Relaxed structures: Li3PS2Se2

Films of Li3PS2Se2 with (110) faces were cut to different thicknesses. Each has the bulk's composition, and bare surfaces. Indices refer to the conventional cell of the ordered crystal (Fmm2). On the tetragonal axes of the simpler crystal in which S and Se aren't told apart, (110) is of the type {100}. The in-plane lattice was held at the bulk's, and all atoms relaxed.

The (110) surface of Li3PS2Se2 (Fmm2), 5.8 Å film, relaxed in PBE (Quantum ESPRESSO):
16
Lattice="5.7808 0 0 0 10.3447 0 0 0 18.4607" pbc="T T F"
S 0.926 5.484 7.147
Se 3.464 3.316 7.336
Li 5.508 7.426 7.744
Li 2.981 0.912 8.141
Se 1.332 9.354 8.138
Li 0.024 3.419 8.297
P 2.432 4.961 8.403
S 3.669 6.506 9.045
S 4.972 1.334 9.415
P 0.428 10.133 10.058
Li 2.837 8.591 10.163
Se 1.528 4.182 10.322
Li 5.66 6.085 10.32
Li 3.134 2.254 10.717
Se 5.178 8.488 11.124
S 1.935 0.312 11.314

The (110) surface of Li3PS2Se2 (Fmm2), 8.7 Å film, relaxed in PBE (Quantum ESPRESSO):
24
Lattice="5.7808 0 0 0 10.3447 0 0 0 21.3507" pbc="T T F"
Se 4.314 4.38 6.113
S 2.084 6.862 7.115
Li 5.34 2.615 7.535
Li 0.164 5.646 7.616
P 3.099 5.254 7.722
Se 1.679 3.608 8.537
Li 2.326 1.189 9.256
Se 1.145 9.349 9.265
S 4.274 5.763 9.394
S 4.564 1.636 9.63
P 5.761 0.225 10.675
Li 5.761 3.855 10.675
Li 2.871 4.257 10.675
Li 2.871 7.679 10.675
S 1.177 1.636 11.72
S 1.467 5.763 11.957
Li 3.415 1.189 12.095
Se 4.596 9.349 12.086
Se 4.063 3.608 12.814
P 2.642 5.254 13.629
Li 5.577 5.646 13.735
Li 0.401 2.615 13.815
S 3.657 6.862 14.236
Se 1.427 4.38 15.238

The (110) surface of Li3PS2Se2 (Fmm2), 11.6 Å film, relaxed in PBE (Quantum ESPRESSO):
32
Lattice="5.7808 0 0 0 10.3447 0 0 0 24.2407" pbc="T T F"
Se 3.598 3.422 6.415
S 1.817 6.382 6.845
P 2.8 4.935 7.817
Li 0.029 7.364 8.046
Li 2.597 1.504 8.081
Li 5.253 3.482 8.204
Se 1.274 9.464 9.04
S 4.278 5.812 9.06
Se 1.607 3.647 9.269
S 4.574 1.506 9.636
Li 2.851 7.514 10.196
P 5.766 0.119 10.579
Li 2.858 2.396 11.035
Li 0.016 4.842 11
Se 4.485 8.923 11.571
S 1.116 1.1 12.034
S 1.725 6.272 12.206
Se 4.137 3.751 12.669
Li 5.764 7.568 13.206
Li 2.825 10.014 13.241
P 2.855 5.291 13.661
Li 5.771 2.342 14.045
S 4.048 6.678 14.604
Se 1.234 8.819 14.971
S 4.344 0.64 15.18
Se 1.567 4.292 15.201
Li 3.369 8.654 16.036
Li 2.812 2.192 16.194
Li 0.244 6.676 16.16
P 0.04 10.107 16.424
S 1.024 1.209 17.395
Se 5.024 8.595 17.826

The (110) surface of Li3PS2Se2 (Fmm2), 14.4 Å film, relaxed in PBE (Quantum ESPRESSO):
40
Lattice="5.7808 0 0 0 10.3447 0 0 0 27.1307" pbc="T T F"
Se 3.687 3.327 6.591
S 1.732 6.141 6.674
P 2.834 4.953 7.846
Li 0.112 7.373 7.873
Li 5.509 3.013 8.16
Li 2.737 1.538 8.33
S 4.19 6.107 8.973
Se 1.298 9.521 8.982
Se 1.635 3.786 9.412
S 4.68 1.524 9.925
Li 2.833 7.716 10.172
P 0.098 0.023 10.684
Li 0.021 5.368 10.821
Li 2.84 2.445 11.211
Se 4.616 8.779 11.61
S 1.334 0.82 12.149
S 1.77 6.671 12.291
Se 4.228 4.11 12.416
Li 5.751 2.312 13.565
P 2.861 5.433 13.565
Li 5.751 7.648 13.565
Li 2.861 9.552 13.565
Se 1.493 4.11 14.714
S 3.952 6.671 14.839
S 4.388 0.82 14.982
Se 1.105 8.779 15.521
Li 2.881 2.445 15.919
Li 5.7 5.368 16.309
P 5.624 0.023 16.447
Li 2.888 7.716 16.958
S 1.041 1.524 17.205
Se 4.087 3.786 17.719
Se 4.423 9.521 18.149
S 1.531 6.107 18.157
Li 2.984 1.538 18.801
Li 0.213 3.013 18.97
P 2.887 4.953 19.285
Li 5.609 7.373 19.258
Se 2.035 3.327 20.539
S 3.99 6.141 20.457
